Crystal record: Ba2Mg3O5 (Immm)

Ba2Mg3O5 was derived from Sr2Zn3O5 (Immm) by replacing Zn by Mg, then replacing Sr by Ba.

Method
Our DFT code relaxed the cell in r2SCAN, with our DFT code's soft PAW datasets, plane waves to 500 eV, Gaussian smearing of 0.02 eV. That geometry also served for the hybrid HSE06 (our DFT code). A copy was also relaxed with PBEsol (our DFT code) and the machine-learned potential SevenNet-0.

Computing times, on virtual CPUs of a shared AMD EPYC server
Method | k-points | One run
r2SCAN (our DFT code) | 7×7×7 | 68 s on 1 CPU
PBEsol (our DFT code) | 7×7×7 | 51 s on 1 CPU
r2SCAN (our DFT code, second run) | 7×7×7 | 39 s on 1 CPU
TASK (VASP) | 7×7×7 | not given
HSE06 (our DFT code) | 4×4×4 | 50 s on 1 CPU
SevenNet-0 | n/a | under 1 s on 1 CPU
One run is the wall time to compute the 10-atom cell from scratch, at fixed geometry with those k-points, plus any analysis of its bands, orbitals and charges, which differs between methods.

Structure
The crystal is orthorhombic (Immm). Its primitive cell in fractional coordinates:
a, b, c = 3.667, 4.156, 9.761 Å; α, β, γ = 102.29°, 100.83°, 90°
O 0 0.5 0
O 0.8919 0.8919 0.7839
O 0.1081 0.1081 0.2161
O 0.2354 0.7354 0.4707
O 0.7646 0.2646 0.5293
Mg 0 0 0
Mg 0.7833 0.7833 0.5666
Mg 0.2167 0.2167 0.4334
Ba 0.6116 0.6116 0.2232
Ba 0.3884 0.3884 0.7768

Stability
At 0 K, r2SCAN finds a vibration that is very soft or unstable.

Properties
Band gap (eV): r2SCAN gives 2.17, HSE06 gives 3.04, PBEsol gives 1.62
Formation energy (eV/atom): r2SCAN gives −2.740, PBEsol gives −2.570, SevenNet-0 gives −2.525
Volume per atom (Å³): r2SCAN gives 14.27, PBEsol gives 14.08, SevenNet-0 gives 14.78
Bulk modulus (GPa): PBEsol gives 105, SevenNet-0 gives 93
Harmonic-mean electron mass (m_e): r2SCAN gives 0.522, PBEsol gives 0.450
Harmonic-mean hole mass (m_e): r2SCAN gives 0.93, PBEsol gives 0.82
Long-wavelength refractive index: r2SCAN gives 1.93, PBEsol gives 2.03
Shear modulus (GPa): PBEsol gives 59, SevenNet-0 gives 51

In r2SCAN the gap is direct; the valence edge is mainly O p.